Relaxed structures: Ca2Pb3O8

In Ca2Pb3O8 at 15 GPa, every Pb atom was replaced by Ti or Sn. Each began in the structure of Ca2Pb3O8, and the atoms and the lattice relaxed at 15 GPa within its symmetry.

Ca2Pb3O8 (C2/m), at 15 GPa, relaxed in vdW-DF-C09 (SIESTA):
{"group": "C2/m", "cell": {"a": 10.969, "b": 6.473, "c": 5.393, "beta": 111.88}, "sites": [["Ca", "4i", 0.2194, 0.5, 0.1489], ["O", "4i", 0.1159, 0, 0.4311], ["O", "4i", 0.1253, 0.5, 0.4538], ["O", "8j", 0.1215, 0.2241, 0.9151], ["Pb", "2a", 0, 0, 0], ["Pb", "4h", 0, 0.2636, 0.5]]}

Ca2Ti3O8 (C2/m), at 15 GPa, relaxed in r2SCAN (our DFT code):
{"group": "C2/m", "cell": {"a": 10.681, "b": 5.91, "c": 4.944, "beta": 110.46}, "sites": [["Ca", "4i", 0.2249, 0.5, 0.1612], ["O", "4i", 0.1035, 0, 0.4076], ["O", "4i", 0.1102, 0.5, 0.4617], ["O", "8j", 0.1058, 0.2226, 0.8966], ["Ti", "2a", 0, 0, 0], ["Ti", "4h", 0, 0.2653, 0.5]]}

Ca2Ti3O8 (C2/m), at 15 GPa, relaxed in PBEsol (our DFT code):
{"group": "C2/m", "cell": {"a": 10.609, "b": 5.882, "c": 4.923, "beta": 110.38}, "sites": [["Ca", "4i", 0.2253, 0.5, 0.161], ["O", "4i", 0.1043, 0, 0.408], ["O", "4i", 0.1108, 0.5, 0.4612], ["O", "8j", 0.1065, 0.2229, 0.8972], ["Ti", "2a", 0, 0, 0], ["Ti", "4h", 0, 0.265, 0.5]]}

Ca2Ti3O8 (C2/m), at 15 GPa, relaxed in vdW-DF-C09 (SIESTA):
{"group": "C2/m", "cell": {"a": 10.604, "b": 5.891, "c": 4.937, "beta": 110.37}, "sites": [["Ca", "4i", 0.2247, 0.5, 0.1604], ["O", "4i", 0.1048, 0, 0.408], ["O", "4i", 0.1124, 0.5, 0.4649], ["O", "8j", 0.1065, 0.2233, 0.8974], ["Ti", "2a", 0, 0, 0], ["Ti", "4h", 0, 0.2649, 0.5]]}

Ca2Sn3O8 (C2/m), at 15 GPa, relaxed in r2SCAN (our DFT code):
{"group": "C2/m", "cell": {"a": 10.867, "b": 6.185, "c": 5.198, "beta": 111.13}, "sites": [["Ca", "4i", 0.2205, 0.5, 0.1551], ["O", "4i", 0.1063, 0, 0.418], ["O", "4i", 0.1162, 0.5, 0.454], ["O", "8j", 0.1114, 0.2233, 0.9029], ["Sn", "2a", 0, 0, 0], ["Sn", "4h", 0, 0.2626, 0.5]]}

Ca2Sn3O8 (C2/m), at 15 GPa, relaxed in PBEsol (our DFT code):
{"group": "C2/m", "cell": {"a": 10.817, "b": 6.177, "c": 5.194, "beta": 111.09}, "sites": [["Ca", "4i", 0.2204, 0.5, 0.1545], ["O", "4i", 0.1079, 0, 0.4189], ["O", "4i", 0.1175, 0.5, 0.454], ["O", "8j", 0.1128, 0.2237, 0.9039], ["Sn", "2a", 0, 0, 0], ["Sn", "4h", 0, 0.2626, 0.5]]}

Ca2Sn3O8 (C2/m), at 15 GPa, relaxed in vdW-DF-C09 (SIESTA):
{"group": "C2/m", "cell": {"a": 10.818, "b": 6.234, "c": 5.232, "beta": 111.3}, "sites": [["Ca", "4i", 0.2197, 0.5, 0.1529], ["O", "4i", 0.1095, 0, 0.421], ["O", "4i", 0.1209, 0.5, 0.4594], ["O", "8j", 0.1144, 0.2236, 0.9061], ["Sn", "2a", 0, 0, 0], ["Sn", "4h", 0, 0.2628, 0.5]]}
